Relaxed structures: Zr3Mn8Al

In Zr3Mn8Al, one Zr atom in 9 (next to 12 Mn and 4 Zr) was replaced by Mo or Ta. All runs used one cell of 36 atoms, in which the atoms and the lattice relaxed.

Zr3Mn8Al (P3m1), spin-polarized, relaxed in PBEsol:
{"group": "P3m1", "cell": {"a": 4.799, "c": 7.968}, "sites": [["Al", "1c", "2/3", "1/3", 0.1211], ["Mn", "1b", "1/3", "2/3", 0.0574], ["Mn", "1b", "1/3", "2/3", 0.5655], ["Mn", "3d", 0.1634, 0.3268, 0.3034], ["Mn", "3d", 0.5064, 0.0129, 0.8129], ["Zr", "1a", 0, 0, 0.0008], ["Zr", "1a", 0, 0, 0.6218], ["Zr", "1c", "2/3", "1/3", 0.4846]]}

Mo substituting for Zr (next to 12 Mn and 4 Zr) in Zr3Mn8Al (P3m1), 1 in 9, spin-polarized, relaxed in PBEsol:
{"group": "P31m", "cell": {"a": 8.286, "c": 7.93}, "sites": [["Al", "3c", 0, 0.3328, 0.8789], ["Mn", "3c", 0, 0.4889, 0.1872], ["Mn", "3c", 0, 0.6675, 0.9428], ["Mn", "3c", 0, 0.6732, 0.4349], ["Mn", "3c", 0, 0.8371, 0.6931], ["Mn", "6d", 0.1609, 0.3302, 0.1901], ["Mn", "6d", 0.17, 0.6663, 0.6962], ["Mo", "1a", 0, 0, 0.372], ["Zr", "1a", 0, 0, 0.9983], ["Zr", "2b", "1/3", "2/3", 0.0002], ["Zr", "2b", "1/3", "2/3", 0.3789], ["Zr", "3c", 0, 0.3304, 0.514]]}

Ta substituting for Zr (next to 12 Mn and 4 Zr) in Zr3Mn8Al (P3m1), 1 in 9, spin-polarized, relaxed in PBEsol:
{"group": "P31m", "cell": {"a": 8.294, "c": 7.943}, "sites": [["Al", "3c", 0, 0.333, 0.8792], ["Mn", "3c", 0, 0.493, 0.1871], ["Mn", "3c", 0, 0.6669, 0.9422], ["Mn", "3c", 0, 0.6737, 0.4345], ["Mn", "3c", 0, 0.8372, 0.6917], ["Mn", "6d", 0.1589, 0.3302, 0.1892], ["Mn", "6d", 0.1702, 0.667, 0.6971], ["Ta", "1a", 0, 0, 0.3771], ["Zr", "1a", 0, 0, 0.9974], ["Zr", "2b", "1/3", "2/3", 0.0005], ["Zr", "2b", "1/3", "2/3", 0.3784], ["Zr", "3c", 0, 0.3347, 0.5149]]}
